Relaxed structures: SnSi2Ge2

In SnSi2Ge2, every Sn atom was replaced by C or Pb. Each began in the structure of SnSi2Ge2, and the atoms and the lattice relaxed within its symmetry.

SnSi2Ge2 (Cm), relaxed in SOGGA (VASP):
{"group": "Cm", "cell": {"a": 13.407, "b": 4.037, "c": 9.897, "beta": 119.27}, "sites": [["Ge", "2a", 0.0891, 0.5, 0.5042], ["Ge", "2a", 0.2017, 0, 0.9362], ["Ge", "2a", 0.4185, 0, 0.7384], ["Ge", "2a", 0.4932, 0.5, 0.1166], ["Si", "2a", 0.0068, 0, 0.8828], ["Si", "2a", 0.0841, 0.5, 0.2604], ["Si", "2a", 0.2997, 0.5, 0.0704], ["Si", "2a", 0.4072, 0, 0.4902], ["Sn", "2a", 0.2032, 0, 0.6717], ["Sn", "2a", 0.2964, 0.5, 0.3292]]}

SnSi2Ge2 (Cm), relaxed in HSE12s (our DFT code):
{"group": "Cm", "cell": {"a": 13.476, "b": 4.058, "c": 9.949, "beta": 119.27}, "sites": [["Ge", "2a", 0.0065, 0, 0.8829], ["Ge", "2a", 0.0823, 0.5, 0.2626], ["Ge", "2a", 0.2984, 0.5, 0.0642], ["Ge", "2a", 0.4106, 0, 0.4949], ["Si", "2a", 0.093, 0.5, 0.5106], ["Si", "2a", 0.2003, 0, 0.9295], ["Si", "2a", 0.4152, 0, 0.7385], ["Si", "2a", 0.4934, 0.5, 0.1176], ["Sn", "2a", 0.2032, 0, 0.6708], ["Sn", "2a", 0.2971, 0.5, 0.3283]]}

CSi2Ge2 (Cm), relaxed in r2SCAN (our DFT code):
{"group": "Cm", "cell": {"a": 12.071, "b": 3.603, "c": 8.845, "beta": 119.41}, "sites": [["C", "2a", 0.1948, 0, 0.6819], ["C", "2a", 0.3068, 0.5, 0.3186], ["Ge", "2a", 0.1348, 0.5, 0.3004], ["Ge", "2a", 0.3011, 0.5, 0.0888], ["Ge", "2a", 0.3882, 0, 0.4512], ["Ge", "2a", 0.4872, 0.5, 0.8584], ["Si", "2a", 0.0119, 0, 0.1389], ["Si", "2a", 0.119, 0.5, 0.5602], ["Si", "2a", 0.1959, 0, 0.8988], ["Si", "2a", 0.3603, 0, 0.7027]]}

CSi2Ge2 (Cm), relaxed in PBEsol (our DFT code):
{"group": "Cm", "cell": {"a": 12.062, "b": 3.589, "c": 8.835, "beta": 119.55}, "sites": [["C", "2a", 0.1934, 0, 0.6809], ["C", "2a", 0.3078, 0.5, 0.3189], ["Ge", "2a", 0.1368, 0.5, 0.3031], ["Ge", "2a", 0.3012, 0.5, 0.0894], ["Ge", "2a", 0.3887, 0, 0.4504], ["Ge", "2a", 0.4867, 0.5, 0.8577], ["Si", "2a", 0.0122, 0, 0.1393], ["Si", "2a", 0.1199, 0.5, 0.5626], ["Si", "2a", 0.1952, 0, 0.8976], ["Si", "2a", 0.3581, 0, 0.6999]]}

CSi2Ge2 (Cm), relaxed in HSE06 (our DFT code):
{"group": "Cm", "cell": {"a": 12.066, "b": 3.596, "c": 8.843, "beta": 119.43}, "sites": [["C", "2a", 0.1926, 0, 0.6811], ["C", "2a", 0.3057, 0.5, 0.3182], ["Ge", "2a", 0.0131, 0, 0.142], ["Ge", "2a", 0.1123, 0.5, 0.5496], ["Ge", "2a", 0.1989, 0, 0.9109], ["Ge", "2a", 0.3642, 0, 0.6991], ["Si", "2a", 0.1405, 0.5, 0.2979], ["Si", "2a", 0.304, 0.5, 0.1012], ["Si", "2a", 0.3808, 0, 0.4394], ["Si", "2a", 0.4877, 0.5, 0.8607]]}

CSi2Ge2 (Cm), relaxed in HSE12s (our DFT code):
{"group": "Cm", "cell": {"a": 12.049, "b": 3.59, "c": 8.83, "beta": 119.43}, "sites": [["C", "2a", 0.1944, 0, 0.6819], ["C", "2a", 0.3073, 0.5, 0.3188], ["Ge", "2a", 0.1359, 0.5, 0.301], ["Ge", "2a", 0.3011, 0.5, 0.0894], ["Ge", "2a", 0.3876, 0, 0.4503], ["Ge", "2a", 0.4869, 0.5, 0.858], ["Si", "2a", 0.0123, 0, 0.1393], ["Si", "2a", 0.1192, 0.5, 0.5607], ["Si", "2a", 0.196, 0, 0.8986], ["Si", "2a", 0.3594, 0, 0.7019]]}

PbSi2Ge2 (Cm), relaxed in PBEsol (our DFT code):
{"group": "Cm", "cell": {"a": 13.641, "b": 4.075, "c": 10.072, "beta": 118.86}, "sites": [["Ge", "2a", 0.0846, 0.5, 0.4968], ["Ge", "2a", 0.2021, 0, 0.9396], ["Ge", "2a", 0.4248, 0, 0.7427], ["Ge", "2a", 0.4907, 0.5, 0.1133], ["Pb", "2a", 0.2054, 0, 0.6721], ["Pb", "2a", 0.2943, 0.5, 0.3296], ["Si", "2a", 0.0094, 0, 0.8855], ["Si", "2a", 0.0783, 0.5, 0.2557], ["Si", "2a", 0.2996, 0.5, 0.0683], ["Si", "2a", 0.4108, 0, 0.4964]]}

PbSi2Ge2 (Cm), relaxed in SOGGA (VASP):
{"group": "Cm", "cell": {"a": 13.579, "b": 4.057, "c": 10.026, "beta": 118.89}, "sites": [["Ge", "2a", 0.0847, 0.5, 0.4968], ["Ge", "2a", 0.2022, 0, 0.9397], ["Ge", "2a", 0.4249, 0, 0.743], ["Ge", "2a", 0.4907, 0.5, 0.1132], ["Pb", "2a", 0.2055, 0, 0.6721], ["Pb", "2a", 0.2942, 0.5, 0.3296], ["Si", "2a", 0.0094, 0, 0.8855], ["Si", "2a", 0.0781, 0.5, 0.2554], ["Si", "2a", 0.2996, 0.5, 0.0684], ["Si", "2a", 0.4107, 0, 0.4964]]}

PbSi2Ge2 (Cm), relaxed in r2SCAN+rVV10 (our DFT code):
{"group": "Cm", "cell": {"a": 13.604, "b": 4.078, "c": 10.039, "beta": 118.97}, "sites": [["Ge", "2a", 0.009, 0, 0.8862], ["Ge", "2a", 0.0757, 0.5, 0.2578], ["Ge", "2a", 0.2978, 0.5, 0.0608], ["Ge", "2a", 0.4147, 0, 0.5019], ["Pb", "2a", 0.2053, 0, 0.6699], ["Pb", "2a", 0.295, 0.5, 0.3288], ["Si", "2a", 0.0895, 0.5, 0.5043], ["Si", "2a", 0.2006, 0, 0.932], ["Si", "2a", 0.4215, 0, 0.7435], ["Si", "2a", 0.4909, 0.5, 0.1148]]}

PbSi2Ge2 (Cm), relaxed in HSE06 (our DFT code):
{"group": "Cm", "cell": {"a": 13.633, "b": 4.097, "c": 10.061, "beta": 119.06}, "sites": [["Ge", "2a", 0.0086, 0, 0.8855], ["Ge", "2a", 0.0768, 0.5, 0.2587], ["Ge", "2a", 0.2978, 0.5, 0.0612], ["Ge", "2a", 0.4139, 0, 0.5006], ["Pb", "2a", 0.2047, 0, 0.6697], ["Pb", "2a", 0.2957, 0.5, 0.329], ["Si", "2a", 0.0903, 0.5, 0.5057], ["Si", "2a", 0.2006, 0, 0.9315], ["Si", "2a", 0.4204, 0, 0.7427], ["Si", "2a", 0.4913, 0.5, 0.1153]]}

PbSi2Ge2 (Cm), relaxed in HSE12s (our DFT code):
{"group": "Cm", "cell": {"a": 13.617, "b": 4.093, "c": 10.05, "beta": 119.07}, "sites": [["Ge", "2a", 0.0085, 0, 0.8854], ["Ge", "2a", 0.0769, 0.5, 0.2589], ["Ge", "2a", 0.2978, 0.5, 0.0612], ["Ge", "2a", 0.4138, 0, 0.5004], ["Pb", "2a", 0.2047, 0, 0.6698], ["Pb", "2a", 0.2957, 0.5, 0.329], ["Si", "2a", 0.0904, 0.5, 0.5059], ["Si", "2a", 0.2006, 0, 0.9315], ["Si", "2a", 0.4202, 0, 0.7425], ["Si", "2a", 0.4914, 0.5, 0.1154]]}

PbSi2Ge2 (Cm), held on the lattice of SnSi2Ge2, relaxed in r2SCAN (our DFT code):
{"group": "Cm", "cell": {"a": 13.485, "b": 4.062, "c": 9.954, "beta": 119.28}, "sites": [["Ge", "2a", 0.009, 0, 0.8862], ["Ge", "2a", 0.0754, 0.5, 0.2575], ["Ge", "2a", 0.2977, 0.5, 0.0606], ["Ge", "2a", 0.4145, 0, 0.5018], ["Pb", "2a", 0.2053, 0, 0.6698], ["Pb", "2a", 0.295, 0.5, 0.3289], ["Si", "2a", 0.0899, 0.5, 0.5046], ["Si", "2a", 0.2007, 0, 0.9321], ["Si", "2a", 0.4216, 0, 0.7438], ["Si", "2a", 0.491, 0.5, 0.1149]]}

PbSi2Ge2 (Cm), held on the lattice of SnSi2Ge2, relaxed in PBEsol (our DFT code):
{"group": "Cm", "cell": {"a": 13.458, "b": 4.056, "c": 9.933, "beta": 119.3}, "sites": [["Ge", "2a", 0.0852, 0.5, 0.4974], ["Ge", "2a", 0.2025, 0, 0.9398], ["Ge", "2a", 0.4252, 0, 0.7434], ["Ge", "2a", 0.4909, 0.5, 0.1135], ["Pb", "2a", 0.2055, 0, 0.6717], ["Pb", "2a", 0.2943, 0.5, 0.3299], ["Si", "2a", 0.0091, 0, 0.8853], ["Si", "2a", 0.0779, 0.5, 0.255], ["Si", "2a", 0.2993, 0.5, 0.0682], ["Si", "2a", 0.4102, 0, 0.4959]]}

PbSi2Ge2 (Cm), held on the lattice of SnSi2Ge2, relaxed in HSE06 (our DFT code):
{"group": "Cm", "cell": {"a": 13.487, "b": 4.063, "c": 9.956, "beta": 119.29}, "sites": [["Ge", "2a", 0.0862, 0.5, 0.4992], ["Ge", "2a", 0.2023, 0, 0.939], ["Ge", "2a", 0.4236, 0, 0.7417], ["Ge", "2a", 0.4914, 0.5, 0.1144], ["Pb", "2a", 0.2047, 0, 0.6712], ["Pb", "2a", 0.295, 0.5, 0.3302], ["Si", "2a", 0.0086, 0, 0.8847], ["Si", "2a", 0.0793, 0.5, 0.2568], ["Si", "2a", 0.2994, 0.5, 0.0685], ["Si", "2a", 0.4095, 0, 0.4943]]}

PbSi2Ge2 (Cm), held on the lattice of SnSi2Ge2, relaxed in HSE12s (our DFT code):
{"group": "Cm", "cell": {"a": 13.475, "b": 4.059, "c": 9.948, "beta": 119.29}, "sites": [["Ge", "2a", 0.0085, 0, 0.8855], ["Ge", "2a", 0.0766, 0.5, 0.2584], ["Ge", "2a", 0.2977, 0.5, 0.0611], ["Ge", "2a", 0.4138, 0, 0.5006], ["Pb", "2a", 0.2049, 0, 0.6699], ["Pb", "2a", 0.2954, 0.5, 0.3288], ["Si", "2a", 0.0905, 0.5, 0.5058], ["Si", "2a", 0.2006, 0, 0.9315], ["Si", "2a", 0.4205, 0, 0.743], ["Si", "2a", 0.4915, 0.5, 0.1154]]}
